Trigonal ZnSiO3 from first principles

The starting structure is that of Al2O3 (R-3c), with Al replaced by equal parts of Zn and Si in one ordered arrangement.

Method
PBEsol: plane-wave DFT (GPAW), gave the structure
MACE-MPA-0: machine-learned potential, relaxed for itself
PW91: plane-wave DFT (VASP), at the PBEsol geometry

Computing times, on virtual CPUs of a shared server
Method | k-points | One run
PBEsol (GPAW) | 6×6×6 | 5 min on 2 CPUs
PW91 (VASP) | 6×6×6 | not given
mBJ (VASP) | 6×6×6 | not given
MACE-MPA-0 | n/a | under 1 s on 1 CPU
One run is the wall time to compute the 10-atom cell from scratch, at fixed geometry with those k-points, plus any analysis of its bands, orbitals and charges, which differs between methods.

Structure
The crystal is trigonal (R32). Its primitive cell in fractional coordinates:
a, b, c = 5.125, 5.125, 5.125 Å; α, β, γ = 57.34°, 57.34°, 57.34°
O 0.6431 0.3569 0
O 0.2299 0.5 0.7701
O 0.3569 0 0.6431
O 0 0.6431 0.3569
O 0.5 0.7701 0.2299
O 0.7701 0.2299 0.5
Si 0.3991 0.3991 0.3991
Si 0.6009 0.6009 0.6009
Zn 0.8881 0.8881 0.8881
Zn 0.1119 0.1119 0.1119

Zn has 6 O at 1.95 to 2.27 Å; Si has 6 O at 1.79 to 1.85 Å.

Properties
Property | Method and value
Formation energy (eV/atom) | PBEsol gives −2.115, MACE-MPA-0 gives −2.165
Bulk modulus (GPa) | MACE-MPA-0 gives 205
Mean electronic permittivity | PW91 gives 3.84

Stability
At 0 K, MACE-MPA-0 finds no imaginary vibration in a supercell of 80 atoms.